Relaxed structures: AgSO4

One point defect at a time was put into AgSO4: O vacancy (site 2 of 4); O vacancy (site 4 of 4); O interstitial. The perfect cell has 36 atoms. Its lattice was held, and the atoms relaxed.

AgSO4 (P-1), relaxed in r2SCAN:
{"group": "P-1", "cell": {"a": 4.713, "b": 4.761, "c": 8.213, "alpha": 74.35, "beta": 84.23, "gamma": 68.16}, "sites": [["Ag", "1a", 0, 0, 0], ["Ag", "1f", 0.5, 0, 0.5], ["O", "2i", 0.0932, 0.2805, 0.7627], ["O", "2i", 0.2255, 0.6142, 0.8927], ["O", "2i", 0.2371, 0.1682, 0.2685], ["O", "2i", 0.2544, 0.6715, 0.5857], ["S", "2i", 0.0815, 0.6058, 0.7419]]}

AgSO4 (P-1), relaxed in PBEsol:
{"group": "P-1", "cell": {"a": 4.751, "b": 4.815, "c": 8.177, "alpha": 73.74, "beta": 84.61, "gamma": 69.84}, "sites": [["Ag", "1a", 0, 0, 0], ["Ag", "1f", 0.5, 0, 0.5], ["O", "2i", 0.1005, 0.284, 0.7662], ["O", "2i", 0.2187, 0.6304, 0.8936], ["O", "2i", 0.2332, 0.177, 0.2725], ["O", "2i", 0.2565, 0.6778, 0.5841], ["S", "2i", 0.0822, 0.6105, 0.7416]]}

A neutral O vacancy (site 2 of 4) in AgSO4 (P-1), 36-atom cell, relaxed in r2SCAN:
35
Lattice="-6.5091 -4.3816 0.0092 -0.9845 -2.3034 7.9207 -7.6284 4.4626 -0.0544" pbc="T T T"
Ag -4.492 -0.132 0.017
O -9.806 1.901 0.706
O -6.849 -2.388 0.87
O -5.022 1.763 0.913
O -10.116 -0.753 1.545
O -1.012 -0.722 1.817
O -5.251 -0.889 1.921
S -9.045 2.3 1.906
O -4.992 -3.331 2.029
S -5.938 -2.185 2.028
S -10.638 -2.091 1.972
O -7.877 1.427 2.055
O -9.524 -3.052 2.155
O -2.28 -2.144 3.172
O -11.359 -1.859 3.233
O -6.673 -2.086 3.31
Ag -11.417 0.864 3.737
Ag -6.646 1.267 3.925
Ag -8.354 -3.19 3.974
O -13.162 -0.29 4.522
O -8.367 -0.081 4.558
O -3.592 0.259 4.884
O -10.397 0.766 5.617
S -9.207 -0.109 5.75
O -7.202 -3.452 5.81
S -6.258 -4.604 5.856
O -9.624 -1.554 5.883
O -6.981 -5.894 6.033
O -5.75 0.475 5.966
S -4.327 0.175 6.141
O -3.996 -1.026 6.907
O -5.34 -4.375 6.991
O -8.496 0.279 6.991
Ag -10.48 -2.323 7.606
Ag -1.205 -2.266 7.906

A neutral O vacancy (site 2 of 4) in AgSO4 (P-1), 36-atom cell, relaxed in PBEsol:
35
Lattice="-6.4984 -4.3921 -0.0037 -0.961 -2.3181 7.8549 -7.7517 4.6747 -0.0385" pbc="T T T"
Ag -4.57 -0.025 0.02
O -9.85 1.974 0.698
O -6.863 -2.442 0.837
O -5.107 1.828 0.926
O -10.236 -0.64 1.534
O -1.065 -0.745 1.749
O -5.313 -0.858 1.864
S -9.127 2.465 1.899
O -4.971 -3.308 2.025
S -5.956 -2.186 2.001
S -10.718 -2 1.972
O -7.9 1.665 2.085
O -9.571 -2.932 2.159
O -10.006 2.471 3.107
O -11.459 -1.761 3.232
O -6.705 -2.072 3.283
Ag -11.514 1.058 3.72
Ag -6.736 1.42 3.932
Ag -8.392 -3.132 3.953
O -13.239 -0.048 4.485
O -8.401 0.059 4.514
O -3.657 0.387 4.814
O -10.476 0.856 5.567
O -7.237 -3.473 5.745
S -9.246 0.029 5.717
S -6.219 -4.567 5.808
O -9.588 -1.441 5.882
O -5.828 0.691 5.869
O -14.603 -1.235 5.977
S -4.408 0.322 6.078
O -4.168 -0.953 6.784
O -5.304 -4.243 6.936
O -8.542 0.479 6.951
Ag -10.509 -2.238 7.557
Ag -1.148 -2.296 7.835

A neutral O vacancy (site 4 of 4) in AgSO4 (P-1), 36-atom cell, relaxed in r2SCAN:
35
Lattice="-6.5091 -4.3816 0.0092 -0.9845 -2.3034 7.9207 -7.6284 4.4626 -0.0544" pbc="T T T"
Ag -8.932 -0.158 0.074
Ag -0.155 0.046 0.074
Ag -4.727 0.018 0.153
O -9.8 1.836 0.828
O -4.739 2.076 0.803
O -6.992 -2.468 0.865
O -1.061 -0.648 1.798
O -9.642 -0.946 2.021
S -9.052 2.364 1.969
O -5.048 -3.034 2.137
S -10.615 -2.045 2.116
O -5.904 -0.727 2.07
O -7.822 1.545 2.118
S -6.239 -2.152 2.161
O -3.472 1.047 2.543
O -11.617 -1.62 3.131
O -7.073 -2.391 3.333
O -2.206 -2.052 3.271
Ag -11.445 0.927 3.844
Ag -6.642 1.409 3.914
Ag -8.757 -3.484 4.245
O -5.646 -4.689 4.662
O -4.488 -1.206 4.796
O -8.041 -0.023 4.759
O -11.564 -3.284 5.469
S -4.093 -0.01 5.492
O -10.187 0.739 5.671
O -7.475 -3.643 5.919
S -8.995 -0.093 5.88
S -6.314 -4.576 5.962
O -9.318 -1.528 6.056
O -14.423 -1.518 6.177
O -9.983 -4.569 6.808
O -5.413 -4.135 7.027
O -8.349 0.344 7.174

A neutral O vacancy (site 4 of 4) in AgSO4 (P-1), 36-atom cell, relaxed in PBEsol:
35
Lattice="-6.4984 -4.3921 -0.0037 -0.961 -2.3181 7.8549 -7.7517 4.6747 -0.0385" pbc="T T T"
Ag -9.234 0.063 -0.001
Ag -0.143 0.038 0.07
Ag -4.771 0.061 0.13
O -9.898 1.971 0.793
O -4.839 2.07 0.794
O -6.966 -2.495 0.876
O -1.069 -0.711 1.775
O -9.786 -0.807 1.909
S -9.155 2.507 1.96
S -10.693 -1.97 2.077
O -5.839 -0.73 2.06
O -7.924 1.686 2.113
O -5.036 -3.07 2.174
S -6.215 -2.151 2.158
O -9.956 -3.212 2.528
O -11.69 -1.558 3.103
O -2.226 -2.129 3.232
O -7.065 -2.322 3.35
Ag -11.57 1.172 3.862
Ag -6.719 1.481 3.869
Ag -8.742 -3.374 4.198
O -5.568 -4.669 4.605
O -8.166 0.105 4.669
O -4.356 -1.173 4.977
O -11.629 -3.226 5.342
S -4.058 0.153 5.481
O -10.311 0.897 5.623
O -7.454 -3.609 5.823
S -9.097 0.073 5.821
S -6.289 -4.555 5.891
O -9.415 -1.377 6.016
O -14.519 -1.289 6.106
O -9.984 -4.218 6.846
O -5.417 -4.096 6.988
O -8.426 0.541 7.09

A neutral O interstitial in AgSO4 (P-1), 36-atom cell, relaxed in r2SCAN:
37
Lattice="-6.5091 -4.3816 0.0092 -0.9845 -2.3034 7.9207 -7.6284 4.4626 -0.0544" pbc="T T T"
Ag -9.6 0.144 0.01
Ag -7.458 4.268 0.041
O -6.707 -2.563 0.824
O -5.035 2.046 0.772
O -9.792 2.074 0.911
O -5.416 -0.711 1.738
O -10.285 -0.602 1.9
S -5.944 -2.066 1.989
S -10.779 -2.011 1.993
O -0.655 -0.795 1.989
O -9.618 -2.954 2.068
O -7.889 1.245 2.087
S -8.902 2.325 2.076
O -4.87 -3.047 2.255
O -11.589 -2.061 3.22
O -6.832 -1.877 3.177
O -2.019 -2.055 3.399
Ag -6.7 0.897 3.847
Ag -8.513 -2.965 3.867
Ag -3.725 -3.225 4.074
O -5.494 -4.55 4.606
O -8.479 -0.306 4.629
O -3.473 0.037 4.584
O -7.552 -2.967 5.646
O -5.563 0.722 5.655
S -4.335 -0.086 5.78
O -10.134 1.044 5.817
S -5.987 -4.894 5.921
O -4.66 -1.53 5.883
S -9.25 -0.146 5.877
O -7.518 -4.289 6.035
O -13.945 -1.838 6.04
O -10.064 -1.39 6.007
O -5.234 -4.334 7.027
O -10.161 -4.049 7.042
O -8.375 -0.007 7.063
Ag -5.602 -2.23 7.757

A neutral O interstitial in AgSO4 (P-1), 36-atom cell, relaxed in PBEsol:
37
Lattice="-6.4984 -4.3921 -0.0037 -0.961 -2.3181 7.8549 -7.7517 4.6747 -0.0385" pbc="T T T"
Ag -9.658 0.267 0.005
Ag -7.583 4.495 0.053
O -6.738 -2.596 0.818
O -5.099 2.078 0.752
O -9.891 2.176 0.894
O -5.516 -0.654 1.678
O -10.413 -0.495 1.847
O -0.665 -0.834 1.939
S -5.986 -2.033 1.971
S -10.851 -1.929 1.965
O -9.657 -2.837 2.069
O -7.982 1.408 2.118
S -9.014 2.482 2.065
O -4.868 -2.97 2.257
O -11.681 -1.966 3.192
O -6.881 -1.829 3.163
O -2.032 -2.069 3.368
Ag -8.549 -2.9 3.846
Ag -6.773 1.047 3.834
Ag -3.71 -3.224 4.033
O -3.509 0.113 4.533
O -5.418 -4.546 4.556
O -8.501 -0.142 4.581
O -7.566 -2.994 5.609
O -5.624 0.803 5.602
S -4.377 0.01 5.74
O -10.229 1.187 5.739
S -9.295 0.026 5.825
S -5.933 -4.864 5.882
O -7.501 -4.333 5.94
O -4.67 -1.449 5.868
O -10.049 -1.262 5.969
O -13.941 -1.617 6.057
O -5.224 -4.227 6.987
O -10.191 -3.925 6.983
O -8.431 0.231 7.021
Ag -5.653 -2.171 7.681
